Relaxed structures: Ba2IrCuAl4

In Ba2IrCuAl4, every Al atom was replaced by Zn, Ga, Cd or In. Each began in the structure of Ba2IrCuAl4, and the atoms and the lattice relaxed within its symmetry.

Ba2IrCuAl4 (Amm2), relaxed in PBEsol (GPAW):
{"group": "Amm2", "cell": {"a": 7.277, "b": 4.203, "c": 12.14}, "sites": [["Al", "4c", 0.1873, 0, 0.732], ["Al", "4c", 0.313, 0, 0.3567], ["Ba", "2a", 0, 0, 0.0004], ["Ba", "2b", 0.5, 0, 0.0848], ["Cu", "2b", 0.5, 0, 0.817], ["Ir", "2a", 0, 0, 0.2639]]}

Ba2IrCuZn4 (Amm2), relaxed in PBEsol (GPAW):
{"group": "Amm2", "cell": {"a": 7.394, "b": 4.161, "c": 11.478}, "sites": [["Ba", "2a", 0, 0, 0.9965], ["Ba", "2b", 0.5, 0, 0.0895], ["Cu", "2b", 0.5, 0, 0.817], ["Ir", "2a", 0, 0, 0.2677], ["Zn", "4c", 0.1878, 0, 0.7294], ["Zn", "4c", 0.3165, 0, 0.357]]}

Ba2IrCuGa4 (Amm2), relaxed in PBEsol (GPAW):
{"group": "Amm2", "cell": {"a": 7.274, "b": 4.155, "c": 11.927}, "sites": [["Ba", "2a", 0, 0, 0.9947], ["Ba", "2b", 0.5, 0, 0.0885], ["Cu", "2b", 0.5, 0, 0.8174], ["Ga", "4c", 0.193, 0, 0.7236], ["Ga", "4c", 0.3131, 0, 0.3659], ["Ir", "2a", 0, 0, 0.2639]]}

Ba2IrCuCd4 (Amm2), relaxed in PBEsol (GPAW):
{"group": "Amm2", "cell": {"a": 7.998, "b": 4.419, "c": 11.218}, "sites": [["Ba", "2a", 0, 0, 0.9909], ["Ba", "2b", 0.5, 0, 0.0959], ["Cd", "4c", 0.1924, 0, 0.7089], ["Cd", "4c", 0.3101, 0, 0.3777], ["Cu", "2b", 0.5, 0, 0.8167], ["Ir", "2a", 0, 0, 0.2668]]}

Ba2IrCuIn4 (Amm2), relaxed in PBEsol (GPAW):
{"group": "Amm2", "cell": {"a": 7.844, "b": 4.456, "c": 11.71}, "sites": [["Ba", "2a", 0, 0, 0.9927], ["Ba", "2b", 0.5, 0, 0.0919], ["Cu", "2b", 0.5, 0, 0.8155], ["In", "4c", 0.1944, 0, 0.711], ["In", "4c", 0.3081, 0, 0.3788], ["Ir", "2a", 0, 0, 0.2638]]}

Ba2IrCuGa4 (Amm2), held on the lattice of Ba2IrCuAl4, relaxed in r2SCAN (VASP):
{"group": "Amm2", "cell": {"a": 7.3, "b": 4.235, "c": 12.346}, "sites": [["Ba", "2a", 0, 0, 0.996], ["Ba", "2b", 0.5, 0, 0.088], ["Cu", "2b", 0.5, 0, 0.8165], ["Ga", "4c", 0.19, 0, 0.7297], ["Ga", "4c", 0.3138, 0, 0.3608], ["Ir", "2a", 0, 0, 0.262]]}

Ba2IrCuGa4 (Amm2), held on the lattice of Ba2IrCuAl4, relaxed in PBEsol (GPAW):
{"group": "Amm2", "cell": {"a": 7.276, "b": 4.204, "c": 12.14}, "sites": [["Ba", "2a", 0, 0, 0.9943], ["Ba", "2b", 0.5, 0, 0.0896], ["Cu", "2b", 0.5, 0, 0.8182], ["Ga", "4c", 0.1914, 0, 0.7253], ["Ga", "4c", 0.3126, 0, 0.364], ["Ir", "2a", 0, 0, 0.2629]]}
